Relaxed structures: Ba3Sn2Te7

In Ba3Sn2Te7 at 2 GPa, every Ba atom was replaced by Ca or Sr. Each began in the structure of Ba3Sn2Te7, and the atoms and the lattice relaxed at 2 GPa within its symmetry.

Ca3Sn2Te7 (I4/mmm), at 2 GPa, relaxed in PBEsol:
{"group": "I4/mmm", "cell": {"a": 5.483, "c": 25.24}, "sites": [["Ca", "2a", 0, 0, 0], ["Ca", "4e", 0, 0, 0.1547], ["Sn", "4e", 0, 0, 0.3793], ["Te", "2b", 0, 0, 0.5], ["Te", "4e", 0, 0, 0.2731], ["Te", "8g", 0, 0.5, 0.0841]]}

Sr3Sn2Te7 (I4/mmm), at 2 GPa, relaxed in PBEsol:
{"group": "I4/mmm", "cell": {"a": 5.457, "c": 26.627}, "sites": [["Sn", "4e", 0, 0, 0.3846], ["Sr", "2a", 0, 0, 0], ["Sr", "4e", 0, 0, 0.1633], ["Te", "2b", 0, 0, 0.5], ["Te", "4e", 0, 0, 0.2839], ["Te", "8g", 0, 0.5, 0.0818]]}
